Computed properties of SrScIr4 (F-43m)

The starting structure is that of ScIr2 (Fd-3m), with 1/2 of the Sc replaced by Sr in one ordered arrangement.

Method
Structure relaxed by PBEsol in the program VASP. Relaxed separately: the machine-learned potential SevenNet-l3i5.

Computing times, on virtual CPUs of a shared server
Method | k-points | One run
PBEsol (VASP) | 8×8×8 | not given
MS2 (GPAW) | 8×8×8 | 4.9 min on 2 CPUs
SevenNet-l3i5 | n/a | under 1 s on 1 CPU
One run is the wall time to compute the 6-atom cell from scratch, at fixed geometry with those k-points, plus any analysis of its bands, orbitals and charges, which differs between methods.

The density of states is a broadened average over interpolated bands, and can be 20% or more from the value at the Fermi level itself.

Structure
The crystal is cubic (F-43m). Its primitive cell in fractional coordinates:
a, b, c = 5.296, 5.296, 5.296 Å; α, β, γ = 60°, 60°, 60°
Sc 0.25 0.25 0.25
Sr 0 0 0
Ir 0.126 0.6247 0.6247
Ir 0.6247 0.126 0.6247
Ir 0.6247 0.6247 0.126
Ir 0.6247 0.6247 0.6247

Stability
At 0 K, SevenNet-l3i5 finds no imaginary vibration in a supercell of 48 atoms.

Properties
Formation energy (eV/atom): PBEsol gives −0.417, SevenNet-l3i5 gives −0.473
Volume per atom (Å³): PBEsol gives 17.50, SevenNet-l3i5 gives 18.16
Bulk modulus (GPa): SevenNet-l3i5 gives 189
Density of states at E_F (states/eV per atom): PBEsol gives 0.89

It has no band gap in PBEsol, and the states at the Fermi level are mainly Ir d.